Crystal record: In3Bi3TeSe5 (Cm)

In3Bi3TeSe5 was modelled from InBiTe2 (R3m) by replacing 83.3% of the Te by Se in an ordered pattern.

Method
Our DFT code relaxed the cell in PBEsol, with our DFT code's soft PAW datasets, plane waves to 420 eV, Gaussian smearing of 0.02 eV. A copy was also relaxed with the hybrid HSE06 (VASP) and the machine-learned potential MACE-MPA-0.

Computing times, on virtual CPUs of a shared AMD EPYC server
Method | k-points | One run
PBEsol (our DFT code) | 4×4×4 | 1.7 min on 1 CPU
r2SCAN (our DFT code) | 4×4×4 | 82 s on 1 CPU
B3PW91 (VASP) | 3×3×2 | not given
HSE06 (VASP) | 2×2×2 | not given
MACE-MPA-0 | n/a | under 1 s on 1 CPU
One run is the wall time to compute the 12-atom cell from scratch, at fixed geometry with those k-points, plus any analysis of its bands, orbitals and charges, which differs between methods. Semilocal runs correct the energies, forces and stresses of HSE06 (VASP) for a coarse k-mesh, and a single run's time leaves them out.

Spin-orbit coupling is left out of the properties listed below, though the crystal holds Bi and Te. The HSE06 k-mesh is coarse, which can put its gap about 0.1 eV off.

Structure
The crystal is monoclinic (Cm). Its primitive cell in fractional coordinates:
a, b, c = 7.243, 7.248, 8.051 Å; α, β, γ = 72.4°, 81.3°, 59.98°
In 0.3044 0.5311 0.4889
In 0.6667 0.8091 0.4871
In 0.029 0.1688 0.4889
Se 0.6667 0.0802 0.7759
Se 0.9967 0.4067 0.7803
Se 0.3366 0.7367 0.7803
Se 0.9997 0.5915 0.2243
Se 0.3336 0.9245 0.2243
Te 0.6667 0.2501 0.2535
Bi 0.0012 0.9977 0.9949
Bi 0.3321 0.3323 0.9949
Bi 0.6667 0.6755 0.9938

Properties
Property | PBEsol | HSE06 | MACE-MPA-0
Band gap (eV) | n/a | 1.01 | n/a
Formation energy (eV/atom) | −0.311 | −0.345 | −0.350
Volume per atom (Å³) | 29.07 | 31.14 | 31.52
Bulk modulus (GPa) | 34 | n/a | 29
Harmonic-mean electron mass (m_e) | n/a | 0.419 | n/a

r2SCAN in our DFT code disagrees on the harmonic-mean electron mass, giving 0.619 m_e.

Stability
At 0 K, PBEsol finds no imaginary vibration at the zone centre. Its PBEsol energy of mixing from InBiTe2 and InBiSe2 in the R3m structure is +7 meV/atom.